Computed properties of Gd2CeO3 (I-4m2)

The starting structure is that of GdO (F-43m), with 1/3 of the Gd replaced by Ce in one ordered arrangement. The last PBE run on this cell left a force of 0.37 eV/Å, so it isn't at rest in the electronic state that this run found.

How was it computed?
Structure relaxed by PBE in the program VASP. Relaxed separately: the machine-learned potential MACE-MPA-0.

Computing times, on virtual CPUs of a shared server
Method | k-points | One run
PBE (VASP) | 10×10×10 | 5 min on 16 CPUs
MACE-MPA-0 | n/a | under 1 s on 1 CPU
One run is the wall time to compute the 6-atom cell from scratch, at fixed geometry with those k-points, plus any analysis of its bands, orbitals and charges, which differs between methods.

The density of states is a broadened average over interpolated bands, and can be 20% or more from the value at the Fermi level itself. The orbitals' densities at the program's own Fermi level add up to more than the PBE density of states. Two such values in three are over 10% too low, and some by half. PBE often misses the gap of magnetic compounds like this one. PBE: Without U the 4f levels lie too near the Fermi level. The spins were started parallel, and another order may lie lower. A review of the runs doubts the density of states from PBE (VASP), as the average over energy may be centred away from the program's own Fermi level.

Where are the atoms?
The crystal is tetragonal (I-4m2). Its primitive cell in JSON:
{"lattice_angstrom": [[0.0, -3.8267, 0.0], [-3.8267, 0.0, 0.0], [1.9133, -1.9133, -8.152]], "species": ["O", "O", "O", "Ce", "Gd", "Gd"], "fractional": [[0.9097, 0.5903, 0.1805], [0.25, 0.25, 0.5], [0.5903, 0.9097, 0.8195], [0.0, 0.0, 0.0], [0.6678, 0.3322, 0.6644], [0.3322, 0.6678, 0.3356]]}

What does the calculation predict?
Property | Method and value
Formation energy (eV/atom) | PBE gives −2.685, MACE-MPA-0 gives −2.810
Spin moment per atom (μB) | PBE gives 2.82
Volume per atom (Å³) | PBE gives 19.90, MACE-MPA-0 gives 19.52
Bulk modulus (GPa) | MACE-MPA-0 gives 74
Density of states at E_F (states/eV per atom) | PBE gives 1.29

It has no band gap in PBE, and the states at the Fermi level are mainly Ce f and Gd f.

What is known of its stability?
At 0 K, MACE-MPA-0 finds it unstable, with imaginary vibration in a supercell of 24 atoms (down to 27i cm⁻¹).